Relaxed structures: La2AsN

A uniaxial stress strained La2AsN along [110]. Positive strain is tensile. Indices refer to the conventional cell of the ordered crystal (P4/mmm). On the cubic axes of the simpler crystal in which As and N aren't told apart, [110] is of the type <100>. The atoms and the rest of the lattice relaxed, so that the only stress is the imposed one.

La2AsN (P4/mmm), unstable to distortion according to a learned potential, relaxed in PBEsol+D3(BJ) (Quantum ESPRESSO):
{"group": "P4/mmm", "cell": {"a": 4.018, "c": 5.712}, "sites": [["As", "1b", 0, 0, 0.5], ["La", "1a", 0, 0, 0], ["La", "1d", 0.5, 0.5, 0.5], ["N", "1c", 0.5, 0.5, 0]]}

La2AsN (P4/mmm), unstable to distortion according to a learned potential, relaxed in r2SCAN+D3(BJ) (VASP):
{"group": "P4/mmm", "cell": {"a": 4.095, "c": 5.811}, "sites": [["As", "1b", 0, 0, 0.5], ["La", "1a", 0, 0, 0], ["La", "1d", 0.5, 0.5, 0.5], ["N", "1c", 0.5, 0.5, 0]]}

La2AsN (P4/mmm), unstable to distortion according to a learned potential, relaxed in PBEsol+D3 (SIESTA):
{"group": "P4/mmm", "cell": {"a": 4.039, "c": 5.738}, "sites": [["As", "1b", 0, 0, 0.5], ["La", "1a", 0, 0, 0], ["La", "1d", 0.5, 0.5, 0.5], ["N", "1c", 0.5, 0.5, 0]]}

La2AsN (P4/mmm), -1.2% uniaxial strain along [110], relaxed in r2SCAN (VASP):
{"group": "Cmmm", "cell": {"a": 5.746, "b": 5.828, "c": 5.851}, "sites": [["As", "2d", 0, 0, 0.5], ["La", "2a", 0, 0, 0], ["La", "2c", 0, 0.5, 0.5], ["N", "2b", 0, 0.5, 0]]}

La2AsN (P4/mmm), -1.2% uniaxial strain along [110], relaxed in PBEsol (VASP):
{"group": "Cmmm", "cell": {"a": 5.674, "b": 5.754, "c": 5.784}, "sites": [["As", "2d", 0, 0, 0.5], ["La", "2a", 0, 0, 0], ["La", "2c", 0, 0.5, 0.5], ["N", "2b", 0, 0.5, 0]]}

La2AsN (P4/mmm), -1.2% uniaxial strain along [110], relaxed in r2SCAN+D3(BJ) (VASP):
{"group": "Cmmm", "cell": {"a": 5.721, "b": 5.802, "c": 5.824}, "sites": [["As", "2d", 0, 0, 0.5], ["La", "2a", 0, 0, 0], ["La", "2c", 0, 0.5, 0.5], ["N", "2b", 0, 0.5, 0]]}

La2AsN (P4/mmm), -1.2% uniaxial strain along [110], relaxed in PBEsol+D3 (SIESTA):
{"group": "Cmmm", "cell": {"a": 5.643, "b": 5.722, "c": 5.75}, "sites": [["As", "2d", 0, 0, 0.5], ["La", "2a", 0, 0, 0], ["La", "2c", 0, 0.5, 0.5], ["N", "2b", 0, 0.5, 0]]}

La2AsN (P4/mmm), +1.2% uniaxial strain along [110], relaxed in r2SCAN (VASP):
{"group": "Cmmm", "cell": {"a": 5.804, "b": 5.886, "c": 5.824}, "sites": [["As", "2d", 0, 0, 0.5], ["La", "2a", 0, 0, 0], ["La", "2c", 0, 0.5, 0.5], ["N", "2b", 0, 0.5, 0]]}

La2AsN (P4/mmm), +1.2% uniaxial strain along [110], relaxed in PBEsol (VASP):
{"group": "Cmmm", "cell": {"a": 5.733, "b": 5.812, "c": 5.758}, "sites": [["As", "2d", 0, 0, 0.5], ["La", "2a", 0, 0, 0], ["La", "2c", 0, 0.5, 0.5], ["N", "2b", 0, 0.5, 0]]}

La2AsN (P4/mmm), +1.2% uniaxial strain along [110], relaxed in r2SCAN+D3(BJ) (VASP):
{"group": "Cmmm", "cell": {"a": 5.78, "b": 5.86, "c": 5.799}, "sites": [["As", "2d", 0, 0, 0.5], ["La", "2a", 0, 0, 0], ["La", "2c", 0, 0.5, 0.5], ["N", "2b", 0, 0.5, 0]]}

La2AsN (P4/mmm), +1.2% uniaxial strain along [110], relaxed in PBEsol+D3 (SIESTA):
{"group": "Cmmm", "cell": {"a": 5.703, "b": 5.781, "c": 5.728}, "sites": [["As", "2d", 0, 0, 0.5], ["La", "2a", 0, 0, 0], ["La", "2c", 0, 0.5, 0.5], ["N", "2b", 0, 0.5, 0]]}

La2AsN (P4/mmm), +2.4% uniaxial strain along [110], relaxed in r2SCAN (VASP):
{"group": "Cmmm", "cell": {"a": 5.793, "b": 5.956, "c": 5.813}, "sites": [["As", "2d", 0, 0, 0.5], ["La", "2a", 0, 0, 0], ["La", "2c", 0, 0.5, 0.5], ["N", "2b", 0, 0.5, 0]]}

La2AsN (P4/mmm), +2.4% uniaxial strain along [110], relaxed in PBEsol (VASP):
{"group": "Cmmm", "cell": {"a": 5.722, "b": 5.881, "c": 5.747}, "sites": [["As", "2d", 0, 0, 0.5], ["La", "2a", 0, 0, 0], ["La", "2c", 0, 0.5, 0.5], ["N", "2b", 0, 0.5, 0]]}

La2AsN (P4/mmm), +2.4% uniaxial strain along [110], relaxed in PBEsol+D3(BJ) (Quantum ESPRESSO):
{"group": "Cmmm", "cell": {"a": 5.666, "b": 5.82, "c": 5.693}, "sites": [["As", "2d", 0, 0, 0.5], ["La", "2a", 0, 0, 0], ["La", "2c", 0, 0.5, 0.5], ["N", "2b", 0, 0.5, 0]]}

La2AsN (P4/mmm), +2.4% uniaxial strain along [110], relaxed in r2SCAN+D3(BJ) (VASP):
{"group": "Cmmm", "cell": {"a": 5.769, "b": 5.93, "c": 5.788}, "sites": [["As", "2d", 0, 0, 0.5], ["La", "2a", 0, 0, 0], ["La", "2c", 0, 0.5, 0.5], ["N", "2b", 0, 0.5, 0]]}

La2AsN (P4/mmm), +2.4% uniaxial strain along [110], relaxed in PBEsol+D3 (SIESTA):
{"group": "Cmmm", "cell": {"a": 5.696, "b": 5.849, "c": 5.72}, "sites": [["As", "2d", 0, 0, 0.5], ["La", "2a", 0, 0, 0], ["La", "2c", 0, 0.5, 0.5], ["N", "2b", 0, 0.5, 0]]}

La2AsN (P4/mmm), +2.4% uniaxial strain along [110], other dimensions held, relaxed in r2SCAN (VASP):
{"group": "Cmmm", "cell": {"a": 5.816, "b": 5.956, "c": 5.837}, "sites": [["As", "2d", 0, 0, 0.5], ["La", "2a", 0, 0, 0], ["La", "2c", 0, 0.5, 0.5], ["N", "2b", 0, 0.5, 0]]}

La2AsN (P4/mmm), +2.4% uniaxial strain along [110], other dimensions held, relaxed in PBEsol (VASP):
{"group": "Cmmm", "cell": {"a": 5.743, "b": 5.881, "c": 5.77}, "sites": [["As", "2d", 0, 0, 0.5], ["La", "2a", 0, 0, 0], ["La", "2c", 0, 0.5, 0.5], ["N", "2b", 0, 0.5, 0]]}

La2AsN (P4/mmm), +2.4% uniaxial strain along [110], other dimensions held, relaxed in r2SCAN+D3(BJ) (VASP):
{"group": "Cmmm", "cell": {"a": 5.791, "b": 5.93, "c": 5.811}, "sites": [["As", "2d", 0, 0, 0.5], ["La", "2a", 0, 0, 0], ["La", "2c", 0, 0.5, 0.5], ["N", "2b", 0, 0.5, 0]]}

La2AsN (P4/mmm), +2.4% uniaxial strain along [110], other dimensions held, relaxed in PBEsol+D3 (SIESTA):
{"group": "Cmmm", "cell": {"a": 5.712, "b": 5.849, "c": 5.738}, "sites": [["As", "2d", 0, 0, 0.5], ["La", "2a", 0, 0, 0], ["La", "2c", 0, 0.5, 0.5], ["N", "2b", 0, 0.5, 0]]}
